Relaxed structures: HfZrO4

Biaxial strain was applied to HfZrO4 in the (001) plane. Positive strain is tensile. Indices refer to the conventional cell of the ordered crystal (P21). The atoms and the rest of the lattice relaxed, so that the only stress is the imposed one.

HfZrO4 (P21), -1.2% biaxial strain in the (001) plane, relaxed in PBEsol (Quantum ESPRESSO):
{"group": "P2_1", "cell": {"a": 4.974, "b": 4.995, "c": 5.285, "beta": 90.0}, "sites": [["Hf", "2a", 0.2695, 0.2435, 0.0338], ["O", "2a", 0.0734, 0.8763, 0.1288], ["O", "2a", 0.0778, 0.3725, 0.3706], ["O", "2a", 0.4569, 0.9941, 0.7664], ["O", "2a", 0.4576, 0.4939, 0.737], ["Zr", "2a", 0.268, 0.7457, 0.4667]]}

HfZrO4 (P21), +1.2% biaxial strain in the (001) plane, relaxed in PBEsol (Quantum ESPRESSO):
{"group": "P2_1", "cell": {"a": 5.095, "b": 5.116, "c": 5.197, "beta": 90.04}, "sites": [["Hf", "2a", 0.2671, 0.2606, 0.9683], ["O", "2a", 0.0649, 0.6129, 0.8648], ["O", "2a", 0.07, 0.1165, 0.6358], ["O", "2a", 0.4626, 0.5124, 0.2305], ["O", "2a", 0.4646, 0.0126, 0.2663], ["Zr", "2a", 0.2654, 0.759, 0.5307]]}

HfZrO4 (P21), +2.4% biaxial strain in the (001) plane, relaxed in PBEsol (Quantum ESPRESSO):
{"group": "P2_1", "cell": {"a": 5.155, "b": 5.177, "c": 5.155, "beta": 90.05}, "sites": [["Hf", "2a", 0.031, 0.7384, 0.7337], ["O", "2a", 0.1373, 0.3903, 0.9374], ["O", "2a", 0.2298, 0.9855, 0.4643], ["O", "2a", 0.2671, 0.4853, 0.4667], ["O", "2a", 0.3622, 0.8866, 0.9319], ["Zr", "2a", 0.4701, 0.2398, 0.7357]]}

HfZrO4 (P21), +2.4% biaxial strain in the (001) plane, other dimensions held, relaxed in PBEsol (Quantum ESPRESSO):
{"group": "P2_1", "cell": {"a": 5.155, "b": 5.177, "c": 5.24, "beta": 90.02}, "sites": [["Hf", "2a", 0.2657, 0.2631, 0.9683], ["O", "2a", 0.0598, 0.6086, 0.8615], ["O", "2a", 0.0653, 0.1123, 0.6391], ["O", "2a", 0.4666, 0.5142, 0.2248], ["O", "2a", 0.4693, 0.0143, 0.2721], ["Zr", "2a", 0.2639, 0.7615, 0.5302]]}
